Relaxed structures: ZnTe

One point defect at a time was put into ZnTe: Zn vacancy; Te interstitial. The perfect cell has 36 atoms. Its lattice was held, and the atoms relaxed.

A neutral Zn vacancy in ZnTe (P63mc), 36-atom cell, relaxed in PBEsol (VASP):
{"group": "R3m", "cell": {"a": 12.841, "c": 21.14}, "sites": [["Te", "3a", 0, 0, 0.3196], ["Te", "3a", 0, 0, 0.6526], ["Te", "3a", 0, 0, 0.9972], ["Te", "9b", 0.1038, 0.2077, 0.1511], ["Te", "9b", 0.1107, 0.5553, 0.4862], ["Te", "9b", 0.1107, 0.5554, 0.1532], ["Te", "18c", 0.0002, 0.3352, 0.6529], ["Zn", "3a", 0, 0, 0.4441], ["Zn", "3a", 0, 0, 0.777], ["Zn", "9b", 0.1059, 0.2117, 0.9443], ["Zn", "9b", 0.1096, 0.5548, 0.2784], ["Zn", "9b", 0.1104, 0.5552, 0.9409], ["Zn", "18c", 0.0026, 0.3299, 0.1115]]}

A neutral Te interstitial in ZnTe (P63mc), 36-atom cell, relaxed in PBEsol (VASP):
37
Lattice="6.4205 3.7069 -7.0468 6.4205 -3.7069 7.0468 0 -7.4138 -7.0468" pbc="T T T"
Te 8.598 -4.946 -11.482
Te 6.422 -1.281 -11.511
Te 4.274 -5.003 -11.422
Te 7.301 -3.388 -8.221
Te 6.326 -6.435 -7.989
Te 3.926 -2.493 -7.976
Te 2.061 -6.271 -7.914
Te 10.649 -6.26 -7.95
Te 6.321 1.142 -7.873
Zn 4.259 -4.988 -7.259
Zn 8.504 -5.232 -6.953
Zn 6.08 -1.372 -7.001
Te 4.509 -4.863 -4.678
Te 8.598 -5.025 -4.388
Te 2.112 -1.31 -4.37
Te 6.451 -1.25 -4.442
Te 10.7 -1.3 -4.382
Te 6.431 -8.718 -4.343
Zn 2.349 -6.087 -3.906
Zn 8.536 -2.544 -3.554
Zn 6.432 -6.216 -3.547
Zn 10.745 -6.239 -3.511
Zn 4.326 -2.486 -3.543
Zn 6.46 1.214 -3.549
Te 2.456 -4.895 -1.55
Te 6.309 -6.263 -0.927
Te 8.556 -2.545 -0.9
Te 4.365 -2.379 -0.894
Zn 6.343 -8.709 -0.02
Zn 2.104 -1.349 -0.014
Zn 10.667 -1.283 0.042
Zn 8.318 -4.97 0.062
Zn 4.403 -4.875 0.088
Zn 6.503 -1.363 0.12
Zn 4.256 -2.532 3.52
Zn 6.41 -6.265 3.594
Zn 8.568 -2.554 3.571
